Relaxed structures from a DFT study of Ti on Zr's site in ZrO2 (Pca21)

They can include metastable forms and reference structures, such as a clean host or a free molecule. Learned potentials proposed many of the starting structures, and made any amorphous part.

A periodic cell (O64TiZr31, charge +2), relaxed in DD-RSH-CAM:
96
Lattice="10.5722 0 0 5.2861 -10.1442 0 5.2861 0 -10.1948" pbc="T T T"
Zr 16.019 -8.939 -10.165
Zr 10.724 -3.895 -10.154
Zr 15.993 -3.826 -10.165
Zr 8.117 -1.218 -10.188
Zr 13.361 -1.186 -10.171
Zr 18.49 -6.189 -10.075
Zr 13.414 -6.136 -10.127
Ti 10.803 -9.259 -9.956
O 14.702 -9.988 -8.916
O 20.051 -10.033 -8.928
O 12.003 -5.235 -8.883
O 17.273 -5.174 -8.856
O 9.359 -4.916 -8.896
O 14.648 -4.899 -8.896
O 6.76 -0.164 -8.916
O 12.071 -0.102 -8.897
O 11.283 -8.014 -8.461
O 16.608 -7.841 -8.47
O 8.702 -7.331 -8.511
O 13.932 -7.288 -8.426
O 6.011 -2.832 -8.391
O 11.293 -2.834 -8.425
O 8.657 -2.21 -8.408
O 13.928 -2.217 -8.389
Zr 13.051 -8.924 -7.612
Zr 18.341 -8.92 -7.611
Zr 10.404 -6.299 -7.642
Zr 15.668 -6.253 -7.587
Zr 13.016 -3.857 -7.591
Zr 7.773 -3.837 -7.58
Zr 5.115 -1.241 -7.562
Zr 10.404 -1.19 -7.608
O 9.074 -10.005 -6.371
O 14.377 -9.989 -6.356
O 9.083 -4.943 -6.352
O 6.451 -0.139 -6.356
O 6.437 -5.209 -6.336
O 11.711 -5.226 -6.337
O 14.355 -4.923 -6.341
O 11.729 -0.144 -6.342
O 12.453 -7.89 -5.884
O 17.727 -7.885 -5.936
O 9.793 -7.336 -5.919
O 15.086 -7.304 -5.868
O 7.168 -2.817 -5.851
O 12.444 -2.837 -5.857
O 9.809 -2.244 -5.868
O 4.514 -2.232 -5.838
Zr 10.726 -8.943 -5.08
Zr 15.994 -8.946 -5.085
Zr 8.077 -6.278 -5.084
Zr 13.35 -6.262 -5.052
Zr 5.434 -3.865 -5.073
Zr 10.714 -3.878 -5.051
Zr 8.085 -1.176 -5.065
Zr 13.35 -1.205 -5.077
O 9.369 -9.986 -3.817
O 14.677 -9.983 -3.799
O 6.741 -5.218 -3.803
O 12.042 -5.224 -3.775
O 9.381 -4.934 -3.797
O 14.679 -4.897 -3.803
O 12.023 -0.167 -3.783
O 6.733 -0.149 -3.805
O 6.111 -7.88 -3.425
O 11.334 -7.888 -3.336
O 8.687 -7.332 -3.344
O 14.036 -7.317 -3.274
O 6.027 -2.836 -3.31
O 11.312 -2.846 -3.275
O 3.368 -2.236 -3.303
O 8.676 -2.209 -3.297
Zr 7.785 -8.993 -2.604
Zr 5.22 -6.225 -2.64
Zr 13.068 -8.953 -2.527
Zr 10.4 -6.271 -2.53
Zr 13.054 -3.89 -2.508
Zr 7.767 -3.842 -2.519
Zr 5.119 -1.195 -2.539
Zr 10.406 -1.171 -2.506
O 9.078 -9.991 -1.268
O 6.483 -5.201 -1.26
O 6.447 -0.136 -1.25
O 14.401 -9.95 -1.219
O 3.829 -5.177 -1.244
O 11.699 -5.221 -1.217
O 9.117 -4.87 -1.242
O 1.169 -0.131 -1.181
O 5.548 -7.651 -0.86
O 12.532 -7.869 -0.785
O 6.968 -7.799 -0.808
O 9.711 -7.336 -0.79
O 7.186 -2.83 -0.755
O 4.522 -2.287 -0.801
O 1.92 -2.88 -0.737
O 9.832 -2.192 -0.749

A periodic cell (O64TiZr31), relaxed in DD-RSH-CAM:
96
Lattice="10.5722 0 0 5.2861 -10.1442 0 5.2861 0 -10.1948" pbc="T T T"
Zr 16.008 -8.94 -10.16
Zr 10.737 -3.883 -10.162
Zr 16.015 -3.876 -10.174
Zr 13.366 -1.199 -10.19
Ti 10.849 -8.827 -10.081
Zr 13.374 -6.254 -10.149
Zr 18.65 -6.303 -10.131
Zr 8.068 -1.206 -10.142
O 20.078 -9.925 -9.044
O 14.712 -10.001 -8.906
O 12.063 -5.21 -8.879
O 17.346 -5.221 -8.902
O 9.42 -4.922 -8.891
O 14.698 -4.906 -8.887
O 6.801 -0.13 -8.878
O 12.079 -0.128 -8.9
O 11.315 -7.908 -8.466
O 16.607 -7.892 -8.416
O 8.662 -7.266 -8.357
O 13.964 -7.298 -8.4
O 6.054 -2.814 -8.433
O 11.339 -2.824 -8.426
O 8.691 -2.239 -8.412
O 13.978 -2.19 -8.406
Zr 5.15 -1.144 -7.69
Zr 13.087 -8.951 -7.608
Zr 18.356 -8.929 -7.627
Zr 15.703 -6.259 -7.607
Zr 10.424 -6.246 -7.601
Zr 7.777 -3.874 -7.611
Zr 13.076 -3.85 -7.609
Zr 10.436 -1.194 -7.619
O 9.118 -9.987 -6.412
O 14.404 -9.996 -6.369
O 6.469 -0.142 -6.361
O 6.455 -5.215 -6.347
O 11.743 -5.203 -6.339
O 9.1 -4.927 -6.347
O 14.385 -4.92 -6.339
O 11.763 -0.152 -6.341
O 7.197 -7.916 -5.862
O 12.474 -7.897 -5.881
O 9.84 -7.306 -5.859
O 15.123 -7.31 -5.856
O 7.2 -2.846 -5.859
O 12.48 -2.827 -5.865
O 4.556 -2.219 -5.883
O 9.843 -2.235 -5.88
Zr 10.732 -8.957 -5.078
Zr 16.022 -8.957 -5.071
Zr 8.087 -6.274 -5.061
Zr 13.376 -6.267 -5.062
Zr 5.433 -3.855 -5.075
Zr 8.097 -1.198 -5.075
Zr 13.392 -1.188 -5.084
Zr 10.733 -3.864 -5.045
O 9.397 -10.006 -3.83
O 14.691 -10 -3.844
O 6.751 -5.235 -3.791
O 12.053 -5.226 -3.797
O 9.402 -4.943 -3.801
O 14.697 -4.932 -3.792
O 6.752 -0.161 -3.812
O 12.043 -0.168 -3.765
O 8.677 -2.264 -3.352
O 6.017 -7.91 -3.317
O 11.292 -7.911 -3.332
O 8.642 -7.315 -3.291
O 13.958 -7.31 -3.295
O 11.308 -2.853 -3.296
O 6.022 -2.844 -3.315
O 3.383 -2.259 -3.343
Zr 13.037 -8.965 -2.533
Zr 7.719 -8.945 -2.484
Zr 5.128 -6.28 -2.524
Zr 10.405 -6.278 -2.519
Zr 7.772 -3.878 -2.528
Zr 13.05 -3.887 -2.518
Zr 5.098 -1.211 -2.528
Zr 10.391 -1.171 -2.497
O 8.927 -0.023 -1.4
O 9.024 -10.04 -1.264
O 11.726 -5.218 -1.252
O 9.085 -4.933 -1.25
O 6.365 -0.136 -1.252
O 6.442 -5.252 -1.235
O 3.8 -5.026 -1.245
O 1.028 -0.031 -1.183
O 12.481 -7.914 -0.761
O 9.821 -7.316 -0.767
O 1.896 -2.82 -0.784
O 7.18 -2.849 -0.779
O 4.524 -2.28 -0.784
O 9.825 -2.265 -0.768
O 7.194 -7.923 -0.694
O 4.603 -7.495 -0.689

A periodic cell (O64TiZr31, charge -1, net moment 1 μB), relaxed in DD-RSH-CAM:
96
Lattice="10.5722 0 0 5.2861 -10.1442 0 5.2861 0 -10.1948" pbc="T T T"
Zr 16.009 -8.954 -10.177
Zr 13.361 -6.278 -10.166
Zr 18.691 -6.304 -10.163
Zr 10.73 -3.871 -10.168
Zr 16.024 -3.887 -10.167
Zr 8.055 -1.176 -10.182
Zr 13.388 -1.177 -10.184
Ti 10.805 -8.905 -10.121
O 14.666 -9.99 -8.917
O 19.95 -9.967 -8.941
O 12.055 -5.207 -8.9
O 17.334 -5.225 -8.901
O 9.411 -4.92 -8.897
O 14.693 -4.916 -8.894
O 12.024 -0.158 -8.917
O 6.741 -0.133 -8.905
O 11.333 -7.885 -8.379
O 16.595 -7.92 -8.41
O 8.656 -7.28 -8.368
O 13.962 -7.297 -8.403
O 6.024 -2.83 -8.413
O 11.307 -2.84 -8.402
O 8.658 -2.225 -8.406
O 13.953 -2.218 -8.403
Zr 18.353 -8.962 -7.65
Zr 5.121 -1.153 -7.668
Zr 13.037 -8.94 -7.628
Zr 10.422 -6.273 -7.615
Zr 15.708 -6.266 -7.625
Zr 7.769 -3.877 -7.621
Zr 13.062 -3.869 -7.618
Zr 10.402 -1.188 -7.636
O 9.11 -9.989 -6.37
O 14.394 -9.994 -6.368
O 6.454 -5.22 -6.351
O 11.757 -0.159 -6.368
O 6.461 -0.149 -6.36
O 11.748 -5.217 -6.348
O 9.095 -4.915 -6.342
O 14.389 -4.92 -6.349
O 7.203 -7.92 -5.865
O 15.129 -7.3 -5.859
O 7.198 -2.847 -5.852
O 12.483 -2.845 -5.85
O 4.555 -2.226 -5.867
O 9.844 -2.228 -5.867
O 12.488 -7.915 -5.843
O 9.848 -7.296 -5.836
Zr 10.736 -8.954 -5.07
Zr 16.029 -8.955 -5.089
Zr 8.088 -6.273 -5.066
Zr 13.387 -6.266 -5.065
Zr 5.444 -3.873 -5.068
Zr 10.73 -3.874 -5.062
Zr 8.1 -1.197 -5.077
Zr 13.39 -1.196 -5.081
O 9.404 -10.009 -3.818
O 14.696 -9.996 -3.829
O 6.77 -5.218 -3.801
O 12.048 -5.225 -3.807
O 9.409 -4.931 -3.799
O 14.696 -4.937 -3.793
O 6.763 -0.156 -3.812
O 12.042 -0.153 -3.816
O 6.017 -7.914 -3.324
O 11.298 -7.922 -3.306
O 8.657 -7.309 -3.3
O 13.944 -7.31 -3.303
O 6.017 -2.844 -3.306
O 11.308 -2.846 -3.298
O 3.377 -2.24 -3.315
O 8.669 -2.245 -3.328
Zr 7.735 -8.954 -2.501
Zr 13.06 -8.966 -2.52
Zr 5.116 -6.303 -2.482
Zr 10.406 -6.276 -2.519
Zr 7.771 -3.873 -2.521
Zr 13.051 -3.885 -2.519
Zr 5.121 -1.198 -2.525
Zr 10.419 -1.17 -2.499
O 14.332 -10.067 -1.329
O 9.099 -9.995 -1.265
O 11.739 -5.23 -1.26
O 9.089 -4.932 -1.253
O 1.192 -0.168 -1.253
O 6.435 -0.151 -1.262
O 6.449 -5.228 -1.246
O 3.811 -4.938 -1.249
O 7.195 -7.915 -0.759
O 12.468 -7.929 -0.755
O 9.833 -7.303 -0.755
O 1.912 -2.856 -0.756
O 7.185 -2.842 -0.763
O 9.836 -2.252 -0.759
O 4.537 -2.232 -0.765
O 4.532 -7.345 -0.739

A periodic cell (O64TiZr31, charge -2, net moment 2 μB), relaxed in DD-RSH-CAM:
96
Lattice="10.5722 0 0 5.2861 -10.1442 0 5.2861 0 -10.1948" pbc="T T T"
Zr 16.004 -8.949 -10.184
Zr 13.355 -6.274 -10.183
Zr 18.704 -6.289 -10.186
Zr 10.72 -3.863 -10.174
Zr 16.029 -3.885 -10.161
Zr 8.052 -1.156 -10.19
Zr 13.389 -1.174 -10.17
Ti 10.777 -8.952 -10.12
O 14.647 -9.988 -8.919
O 19.876 -10.007 -8.879
O 12.042 -5.218 -8.908
O 17.322 -5.236 -8.899
O 9.4 -4.921 -8.905
O 14.687 -4.922 -8.902
O 11.987 -0.176 -8.923
O 6.735 -0.23 -8.838
O 16.593 -7.932 -8.406
O 8.661 -7.29 -8.385
O 13.965 -7.31 -8.426
O 6.007 -2.863 -8.388
O 11.303 -2.851 -8.393
O 13.951 -2.254 -8.406
O 8.666 -2.243 -8.403
O 11.353 -7.893 -8.307
Zr 18.352 -8.981 -7.663
Zr 5.115 -1.159 -7.655
Zr 13.016 -8.948 -7.634
Zr 10.416 -6.281 -7.623
Zr 15.701 -6.271 -7.638
Zr 7.76 -3.881 -7.629
Zr 13.058 -3.886 -7.623
Zr 10.389 -1.192 -7.644
O 14.396 -10 -6.371
O 6.453 -5.228 -6.354
O 11.746 -5.225 -6.351
O 14.393 -4.922 -6.355
O 11.758 -0.164 -6.383
O 9.109 -9.985 -6.345
O 9.095 -4.912 -6.344
O 6.453 -0.152 -6.329
O 7.209 -7.921 -5.875
O 15.132 -7.302 -5.874
O 7.202 -2.844 -5.852
O 9.849 -2.227 -5.861
O 12.508 -7.931 -5.813
O 9.855 -7.288 -5.836
O 12.492 -2.851 -5.844
O 4.556 -2.228 -5.848
Zr 16.034 -8.957 -5.102
Zr 10.739 -8.943 -5.064
Zr 8.09 -6.276 -5.07
Zr 13.39 -6.267 -5.069
Zr 5.45 -3.879 -5.068
Zr 10.737 -3.874 -5.067
Zr 8.099 -1.19 -5.076
Zr 13.389 -1.193 -5.075
O 9.413 -10.007 -3.811
O 14.702 -9.988 -3.829
O 6.793 -5.193 -3.816
O 12.051 -5.223 -3.807
O 9.42 -4.923 -3.804
O 14.7 -4.932 -3.799
O 6.772 -0.15 -3.794
O 12.037 -0.139 -3.837
O 6.026 -7.894 -3.367
O 11.304 -7.924 -3.292
O 8.681 -7.309 -3.325
O 13.945 -7.306 -3.32
O 6.016 -2.832 -3.305
O 11.302 -2.839 -3.296
O 3.371 -2.225 -3.3
O 8.668 -2.238 -3.33
Zr 13.075 -8.958 -2.514
Zr 7.729 -8.941 -2.505
Zr 5.117 -6.308 -2.468
Zr 10.413 -6.271 -2.527
Zr 7.773 -3.866 -2.523
Zr 13.05 -3.873 -2.519
Zr 5.124 -1.185 -2.519
Zr 10.427 -1.16 -2.497
O 14.34 -10.078 -1.323
O 9.125 -9.953 -1.262
O 6.446 -5.186 -1.264
O 11.749 -5.232 -1.264
O 3.815 -4.866 -1.253
O 9.096 -4.924 -1.262
O 1.272 -0.238 -1.29
O 6.444 -0.145 -1.262
O 7.21 -7.839 -0.856
O 9.855 -7.28 -0.755
O 4.495 -7.245 -0.793
O 7.185 -2.828 -0.76
O 4.547 -2.201 -0.751
O 9.844 -2.248 -0.752
O 12.476 -7.938 -0.747
O 1.918 -2.87 -0.732

A periodic cell (O64TiZr31, charge +1, net moment 1 μB), relaxed in DD-RSH-CAM:
96
Lattice="10.5722 0 0 5.2861 -10.1442 0 5.2861 0 -10.1948" pbc="T T T"
Zr 16.012 -8.931 -10.16
Zr 10.738 -3.887 -10.167
Zr 16.049 -3.85 -10.188
Zr 8.075 -1.195 -10.152
Zr 13.348 -1.206 -10.188
Zr 18.636 -6.27 -10.117
Zr 13.445 -6.109 -10.118
Ti 10.755 -8.983 -10.043
O 20.048 -9.942 -9.01
O 14.698 -9.988 -8.913
O 12.063 -5.189 -8.87
O 17.352 -5.208 -8.9
O 9.425 -4.926 -8.893
O 14.705 -4.892 -8.892
O 6.77 -0.122 -8.912
O 12.068 -0.115 -8.907
O 11.29 -7.947 -8.457
O 16.6 -7.883 -8.418
O 8.663 -7.28 -8.386
O 13.949 -7.281 -8.415
O 6.045 -2.818 -8.422
O 11.324 -2.812 -8.44
O 8.674 -2.224 -8.414
O 13.958 -2.182 -8.392
Zr 5.144 -1.176 -7.653
Zr 13.062 -8.934 -7.625
Zr 18.34 -8.924 -7.616
Zr 10.422 -6.275 -7.607
Zr 15.7 -6.264 -7.594
Zr 7.782 -3.863 -7.598
Zr 13.052 -3.83 -7.585
Zr 10.417 -1.186 -7.626
O 9.11 -9.994 -6.402
O 14.393 -9.985 -6.365
O 6.467 -0.145 -6.366
O 11.747 -0.147 -6.356
O 6.449 -5.217 -6.345
O 11.73 -5.207 -6.335
O 9.092 -4.931 -6.344
O 14.375 -4.919 -6.342
O 7.181 -7.919 -5.862
O 12.461 -7.895 -5.884
O 9.825 -7.313 -5.867
O 15.111 -7.304 -5.858
O 7.185 -2.845 -5.853
O 12.455 -2.831 -5.857
O 4.545 -2.231 -5.882
O 9.825 -2.236 -5.885
Zr 10.738 -8.95 -5.084
Zr 15.998 -8.962 -5.084
Zr 8.083 -6.276 -5.066
Zr 13.365 -6.263 -5.06
Zr 5.43 -3.871 -5.07
Zr 8.089 -1.192 -5.08
Zr 13.386 -1.202 -5.104
Zr 10.708 -3.868 -5.047
O 9.368 -9.99 -3.824
O 14.678 -9.997 -3.828
O 6.734 -5.242 -3.791
O 12.039 -5.23 -3.792
O 9.386 -4.948 -3.799
O 14.677 -4.928 -3.793
O 6.737 -0.165 -3.812
O 12.025 -0.195 -3.808
O 6.055 -7.926 -3.315
O 11.304 -7.909 -3.328
O 8.66 -7.324 -3.308
O 13.976 -7.316 -3.294
O 6.018 -2.854 -3.305
O 11.3 -2.861 -3.283
O 8.675 -2.257 -3.342
O 3.381 -2.247 -3.342
Zr 7.768 -9.01 -2.614
Zr 13.045 -8.97 -2.528
Zr 5.142 -6.294 -2.54
Zr 10.414 -6.276 -2.523
Zr 7.769 -3.876 -2.546
Zr 13.056 -3.891 -2.526
Zr 5.107 -1.214 -2.529
Zr 10.385 -1.175 -2.489
O 14.252 -10.117 -1.342
O 9.015 -9.997 -1.263
O 9.142 -4.867 -1.251
O 6.375 -0.133 -1.253
O 6.502 -5.296 -1.223
O 11.756 -5.228 -1.247
O 3.839 -5.038 -1.243
O 1.057 -0.025 -1.204
O 12.505 -7.904 -0.758
O 9.787 -7.299 -0.759
O 7.184 -2.863 -0.781
O 1.907 -2.822 -0.785
O 4.53 -2.264 -0.785
O 7.22 -7.903 -0.696
O 4.77 -7.547 -0.728
O 9.837 -2.23 -0.743
